Relaxed structures: CdZn3O4

In CdZn3O4, every Zn atom was replaced by Mg or Sn. Each began in the structure of CdZn3O4, and the atoms and the lattice relaxed within its symmetry.

CdSn3O4 (Cm), unstable to distortion according to a learned potential, relaxed in PBE (VASP):
{"group": "Cm", "cell": {"a": 14.077, "b": 3.334, "c": 6.536, "beta": 107.96}, "sites": [["Cd", "2a", 0.2437, 0.5, 0.3283], ["O", "2a", 0.0043, 0, 0.6709], ["O", "2a", 0.1874, 0, 0.4901], ["O", "2a", 0.1896, 0.5, 0.9313], ["O", "2a", 0.3682, 0, 0.3066], ["Sn", "2a", 0.0264, 0.5, 0.883], ["Sn", "2a", 0.2669, 0, 0.8209], ["Sn", "2a", 0.4754, 0.5, 0.3308]]}

CdSn3O4 (Cm), held on the lattice of CdZn3O4, relaxed in PBE (VASP):
{"group": "Cm", "cell": {"a": 12.38, "b": 3.364, "c": 5.86, "beta": 117.85}, "sites": [["Cd", "2a", 0.2469, 0, 0.9373], ["O", "2a", 0.0471, 0, 0.6874], ["O", "2a", 0.3208, 0.5, 0.2201], ["O", "2a", 0.3708, 0, 0.6048], ["O", "2a", 0.4364, 0, 0.0824], ["Sn", "2a", 0.0115, 0, 0.3126], ["Sn", "2a", 0.0468, 0.5, 0.9031], ["Sn", "2a", 0.2576, 0.5, 0.4901]]}
